AgCuCdSnSe2S2 (P1)

AgCuCdSnSe2S2 was modelled from AgCuCdSnSe4 (I-4) by replacing 50% of the Se by S in an ordered pattern.

Method
Structure relaxed by r2SCAN in our DFT code. Relaxed separately: the hybrid HSE06 (our DFT code) and PBEsol (our DFT code).

Computing times, on virtual CPUs of a shared AMD EPYC server
Method | k-points | One run
r2SCAN (our DFT code) | 6×6×6 | 4 min on 1 CPU
PBEsol (our DFT code) | 6×6×6 | 3 min on 1 CPU
r2SCAN+rVV10 (our DFT code) | 6×6×6 | 2.4 min on 1 CPU
sX-LDA (VASP) | 3×3×3 | not given
HSE06 (our DFT code) | 3×3×3 | 2.4 min on 1 CPU
One run is the wall time to compute the 8-atom cell from scratch, at fixed geometry with those k-points, plus any analysis of its bands, orbitals and charges, which differs between methods. Semilocal runs correct the energies, forces and stresses of sX-LDA (VASP) and HSE06 (our DFT code) for a coarse k-mesh, and a single run's time leaves them out.

The formation energy's elemental references include the S8 molecule. The HSE06 k-mesh is coarse, which can put its gap about 0.1 eV off.

Structure
data_AgCuCdSnSe2S2
_symmetry_space_group_name_H-M 'P1'
_symmetry_Int_Tables_number 1
_cell_length_a 5.716
_cell_length_b 5.718
_cell_length_c 7.196
_cell_angle_alpha 113.33
_cell_angle_beta 113.05
_cell_angle_gamma 90.03
loop_
_atom_site_label
_atom_site_fract_x
_atom_site_fract_y
_atom_site_fract_z
Cu1 0.7254 0.2557 0.4994
S1 0.4019 0.8976 0.2766
S2 0.6206 0.6088 0.725
Se1 0.878 0.3686 0.2649
Se2 0.1019 0.1314 0.7341
Ag1 0.0088 0.968 0.9993
Cd1 0.5052 0.516 0.0004
Sn1 0.2582 0.7539 0.5003

Properties
Property | r2SCAN | HSE06 | PBEsol
Band gap (eV) | 0.23 | 1.02 | 0.03
Formation energy (eV/atom) | −0.460 | −0.476 | −0.350
Volume per atom (Å³) | 24.42 | 24.75 | 23.76
Bulk modulus (GPa) | n/a | n/a | 62
Harmonic-mean electron mass (m_e) | n/a | 0.124 | n/a
Harmonic-mean hole mass (m_e) | n/a | 0.31 | n/a

The r2SCAN gap is so narrow that the bands may be crossed or inverted. rMGGAC in the program VASP has no result, as it failed a test of convergence.

Stability
At 0 K, r2SCAN finds no imaginary vibration at the zone centre.